Relaxed structures: Ni

The outermost plane of Ni on both faces of a (0001) film of Ni was replaced by Co, Cu or Au. The film has 6 atoms in its cell. They relaxed, at the in-plane lattice that an earlier step gave it.

A (0001) film of Ni, about 12 Å thick, spin-polarized, relaxed in PBEsol (VASP):
6
Lattice="2.444 0 0 -1.222 2.1166 0 0 0 23.0509" pbc="T T F"
Ni 0 1.411 6.533
Ni 1.222 0.706 8.511
Ni 0 1.411 10.519
Ni 1.222 0.706 12.532
Ni 0 1.411 14.54
Ni 1.222 0.706 16.518

A (0001) film of Ni, about 12 Å thick, with Co for the outermost Ni, spin-polarized, relaxed in PBEsol (VASP):
6
Lattice="2.444 0 0 -1.222 2.1166 0 0 0 22.9915" pbc="T T F"
Co 0 1.411 6.511
Ni 1.222 0.706 8.466
Ni 0 1.411 10.49
Ni 1.222 0.706 12.502
Ni 0 1.411 14.525
Co 1.222 0.706 16.48

A (0001) film of Ni, about 12 Å thick, with Cu for the outermost Ni, spin-polarized, relaxed in PBEsol (VASP):
6
Lattice="2.444 0 0 -1.222 2.1166 0 0 0 22.9915" pbc="T T F"
Cu 0 1.411 6.435
Ni 1.222 0.706 8.487
Ni 0 1.411 10.491
Ni 1.222 0.706 12.5
Ni 0 1.411 14.505
Cu 1.222 0.706 16.556

A (0001) film of Ni, about 12 Å thick, with Au for the outermost Ni, spin-polarized, relaxed in PBEsol (VASP):
6
Lattice="2.444 0 0 -1.222 2.1166 0 0 0 22.9915" pbc="T T F"
Au 0 1.411 6.042
Ni 1.222 0.706 8.499
Ni 0 1.411 10.49
Ni 1.222 0.706 12.501
Ni 0 1.411 14.493
Au 1.222 0.706 16.95
